Relaxed structures: Hf6Zn7

In Hf6Zn7, every Hf atom was replaced by Sc, Mn or Zr. Each began in the structure of Hf6Zn7, and the atoms and the lattice relaxed within its symmetry.

Hf6Zn7 (R-3m), relaxed in PBEsol:
{"group": "R-3m", "cell": {"a": 5.168, "c": 28.325}, "sites": [["Hf", "6c", 0, 0, 0.1662], ["Hf", "6c", 0, 0, 0.3487], ["Hf", "6c", 0, 0, 0.453], ["Zn", "3a", 0, 0, 0], ["Zn", "18h", 0.0053, 0.5026, 0.4069]]}

Hf6Zn7 (R-3m), relaxed in HSE06:
{"group": "R-3m", "cell": {"a": 5.242, "c": 29.117}, "sites": [["Hf", "6c", 0, 0, 0.1661], ["Hf", "6c", 0, 0, 0.3439], ["Hf", "6c", 0, 0, 0.4526], ["Zn", "3a", 0, 0, 0], ["Zn", "18h", 0.0046, 0.5023, 0.4078]]}

Sc6Zn7 (R-3m), relaxed in HSE06:
{"group": "R-3m", "cell": {"a": 5.366, "c": 29.275}, "sites": [["Sc", "6c", 0, 0, 0.1663], ["Sc", "6c", 0, 0, 0.3447], ["Sc", "6c", 0, 0, 0.4496], ["Zn", "3a", 0, 0, 0], ["Zn", "18h", 0.0023, 0.5011, 0.408]]}

Mn6Zn7 (R-3m), spin-polarized, not the ground state, relaxed in PBEsol (doubtful: the run may have ended in a false, metastable or unconverged electronic or spin state):
{"group": "R-3m", "cell": {"a": 4.751, "c": 25.427}, "sites": [["Mn", "6c", 0, 0, 0.1666], ["Mn", "6c", 0, 0, 0.3538], ["Mn", "6c", 0, 0, 0.4626], ["Zn", "3a", 0, 0, 0], ["Zn", "18h", 0.0037, 0.5018, 0.4133]]}

Mn6Zn7 (R-3m), spin-polarized, not the ground state, relaxed in HSE06:
{"group": "R-3m", "cell": {"a": 5.081, "c": 27.689}, "sites": [["Mn", "6c", 0, 0, 0.1666], ["Mn", "6c", 0, 0, 0.3485], ["Mn", "6c", 0, 0, 0.4525], ["Zn", "3a", 0, 0, 0], ["Zn", "18h", 0.003, 0.5015, 0.4102]]}

Zr6Zn7 (R-3m), relaxed in PBEsol (doubtful: two programs disagree under PBEsol):
{"group": "R-3m", "cell": {"a": 5.228, "c": 28.293}, "sites": [["Zn", "3a", 0, 0, 0], ["Zn", "18h", 0.0056, 0.5028, 0.4067], ["Zr", "6c", 0, 0, 0.1659], ["Zr", "6c", 0, 0, 0.3503], ["Zr", "6c", 0, 0, 0.4531]]}

Zr6Zn7 (R-3m), relaxed in HSE06:
{"group": "R-3m", "cell": {"a": 5.31, "c": 28.785}, "sites": [["Zn", "3a", 0, 0, 0], ["Zn", "18h", 0.0062, 0.5031, 0.4067], ["Zr", "6c", 0, 0, 0.1659], ["Zr", "6c", 0, 0, 0.3494], ["Zr", "6c", 0, 0, 0.4538]]}
